Relaxed structures: WO3

Biaxial strain was applied to WO3 in the (001) plane. Positive strain is tensile. The atoms and the rest of the lattice relaxed, so that the only stress is the imposed one.

WO3 (P21/c), -1.6% biaxial strain in the (001) plane, relaxed in PBEsol (VASP):
{"group": "P2_1/c", "cell": {"a": 7.501, "b": 7.378, "c": 7.748, "beta": 91.07}, "sites": [["O", "4e", 0.0076, 0.7185, 0.493], ["O", "4e", 0.0395, 0.5007, 0.7813], ["O", "4e", 0.2423, 0.2081, 0.748], ["O", "4e", 0.2574, 0.7115, 0.2476], ["O", "4e", 0.4599, 0.5019, 0.7215], ["O", "4e", 0.491, 0.2209, 0.4931], ["W", "4e", 0.0172, 0.7434, 0.2196], ["W", "4e", 0.4801, 0.2489, 0.2205]]}

WO3 (P21/c), -0.8% biaxial strain in the (001) plane, relaxed in PBEsol (VASP):
{"group": "P2_1/c", "cell": {"a": 7.562, "b": 7.438, "c": 7.729, "beta": 90.74}, "sites": [["O", "4e", 0.0078, 0.7238, 0.4935], ["O", "4e", 0.0325, 0.5013, 0.7765], ["O", "4e", 0.242, 0.2158, 0.7479], ["O", "4e", 0.2577, 0.7173, 0.2474], ["O", "4e", 0.4666, 0.5022, 0.7267], ["O", "4e", 0.4913, 0.2266, 0.4937], ["W", "4e", 0.0199, 0.7414, 0.2217], ["W", "4e", 0.4778, 0.2471, 0.2227]]}

WO3 (P21/c), +0.8% biaxial strain in the (001) plane, relaxed in PBEsol (VASP):
{"group": "P2_1/c", "cell": {"a": 7.684, "b": 7.558, "c": 7.663, "beta": 90.12}, "sites": [["O", "4e", 0.0049, 0.5035, 0.7716], ["O", "4e", 0.0065, 0.7295, 0.4952], ["O", "4e", 0.243, 0.2458, 0.748], ["O", "4e", 0.2569, 0.7418, 0.2479], ["O", "4e", 0.4929, 0.5037, 0.7298], ["O", "4e", 0.4935, 0.2308, 0.4952], ["W", "4e", 0.0229, 0.7374, 0.2276], ["W", "4e", 0.4765, 0.2383, 0.2278]]}

WO3 (P21/c), +1.6% biaxial strain in the (001) plane, relaxed in PBEsol (VASP):
{"group": "P2_1/c", "cell": {"a": 7.745, "b": 7.618, "c": 7.597, "beta": 90.02}, "sites": [["O", "4e", 0.0007, 0.0063, 0.7372], ["O", "4e", 0.0042, 0.7387, 0.4967], ["O", "4e", 0.2443, 0.2446, 0.2485], ["O", "4e", 0.2557, 0.7428, 0.2483], ["O", "4e", 0.4958, 0.2396, 0.4969], ["O", "4e", 0.4975, 0.5063, 0.7382], ["W", "4e", 0.0246, 0.7311, 0.2344], ["W", "4e", 0.4753, 0.231, 0.2349]]}

WO3 (P21/c), +1.6% biaxial strain in the (001) plane, other dimensions held, relaxed in PBEsol (VASP):
{"group": "P2_1/c", "cell": {"a": 7.745, "b": 7.618, "c": 7.696, "beta": 90.36}, "sites": [["O", "4e", 0.0008, 0.0037, 0.7457], ["O", "4e", 0.0057, 0.7472, 0.4964], ["O", "4e", 0.2442, 0.2473, 0.2476], ["O", "4e", 0.2557, 0.7463, 0.2484], ["O", "4e", 0.4937, 0.2473, 0.4963], ["O", "4e", 0.4982, 0.5037, 0.7458], ["W", "4e", 0.0241, 0.7353, 0.2301], ["W", "4e", 0.4757, 0.2355, 0.2299]]}
